Crystal record: V2SnSiH2 (Pmm2)

V2SnSiH2 was modelled from VSnH (Cm; itself made from V2H by substitution) by replacing 50% of the Sn by Ge in an ordered pattern, then replacing Ge by Si.

GPAW relaxed the cell in PBEsol, with GPAW's PBE PAW data sets, plane waves to 550 eV, Gaussian smearing of 0.1 eV. A copy was also relaxed with the machine-learned potential PET-OMat-S.

Computing times, on virtual CPUs of a shared server
Method | k-points | One run
PBEsol (GPAW) | 12×11×7 | 3.4 min on 2 CPUs
r2SCAN (VASP) | 12×11×7 | not given
PET-OMat-S | n/a | under 1 s on 1 CPU
One run is the wall time to compute the 6-atom cell from scratch, at fixed geometry with those k-points, plus any analysis of its bands, orbitals and charges, which differs between methods.

The density of states is a broadened average over interpolated bands, and can be 20% or more from the value at the Fermi level itself.

The crystal is orthorhombic, Pmm2 (No. 25), with a = 3.221 Å, b = 3.662 Å, c = 5.634 Å. Its sites are H 1b (0, 1/2, 0.995), 1d (1/2, 1/2, 0.501); V 1b (0, 1/2, 0.356), 1d (1/2, 1/2, 0.815); Si 1a (0, 0, 0.666); Sn 1c (1/2, 0, 0.165).

Property | Method and value
Formation energy (eV/atom) | PBEsol gives −0.148, PET-OMat-S gives −0.054
Volume per atom (Å³) | PBEsol gives 11.08, PET-OMat-S gives 11.37
Density of states at E_F (states/eV per atom) | PBEsol gives 0.47

It has no band gap in PBEsol, and the states at the Fermi level are mainly V d. Local-orbital PBE in the program CP2K has no result, as its relaxation didn't settle in 14 steps.

At 0 K, PET-OMat-S finds it unstable, with imaginary vibration at the zone centre (down to 237i cm⁻¹).